Computed properties of InGaAl2Sb2As2 (P222)

InGaAl2Sb2As2 was modelled from InGaAl2Sb4 (P222; itself made from GaSb by substitution) by making a 2 + 2 superlattice of Sb and As (001) planes ({100} on the underlying tetragonal axes).

How was it computed?
r2SCAN: meta-GGA DFT (VASP), gave the structure
HSE06: hybrid DFT (VASP), at the r2SCAN geometry
PBEsol: plane-wave DFT (VASP), relaxed for itself

Computing times, on virtual CPUs of a shared AMD EPYC server
Method | k-points | One run
r2SCAN (VASP) | 10×4×2 | not given
r2SCAN (GPAW) | 10×4×2 | 35 min on 8 CPUs
PBEsol (VASP) | 10×4×2 | not given
OFR2 (VASP) | 10×4×2 | not given
HSE06 (VASP) | 10×4×2 | not given
One run is the wall time to compute the 16-atom cell from scratch, at fixed geometry with those k-points, plus any analysis of its bands, orbitals and charges, which differs between methods. HSE06 (VASP) takes its exact exchange from every second k-point along each axis.

A machine-learned potential finds that this structure, once disturbed, distorts and gains at least 19 meV per atom. HSE06 tends to make a metal's bands too wide and its moments too large, so a GGA is often nearer to measurement. The density of states is a broadened average over interpolated bands, and can be 20% or more from the value at the Fermi level itself.

Where are the atoms?
The crystal is orthorhombic (P222). Its primitive cell in extended XYZ format, in Å:
16
Lattice="3.1247 0 0 0 7.467 0 0 0 15.1551" pbc="T T T"
Al 1.562 0 0
Al 1.562 0 7.578
Al 0 3.733 0
Al 0 3.733 7.578
Ga 1.562 3.733 4.048
Ga 1.562 3.733 11.107
In 0 0 4.053
In 0 0 11.102
As 0.848 1.939 5.929
As 2.277 1.939 9.226
As 2.277 5.528 5.929
As 0.848 5.528 9.226
Sb 0.828 1.914 13.283
Sb 2.296 1.914 1.872
Sb 2.296 5.553 13.283
Sb 0.828 5.553 1.872

What does the calculation predict?
Formation energy (eV/atom): r2SCAN gives 0.033, PBEsol gives 0.003
Volume per atom (Å³): r2SCAN gives 22.10, PBEsol gives 21.58
Density of states within 0.4 eV of E_F (states/eV per atom): r2SCAN gives 0.35, HSE06 gives 0.29, PBEsol gives 0.38

It has no band gap in r2SCAN. It has none in HSE06 either.

What is known of its stability?
At 0 K, the machine-learned potential PET-OMAD-S finds a vibration that is very soft or unstable. In r2SCAN it is unstable against its elements.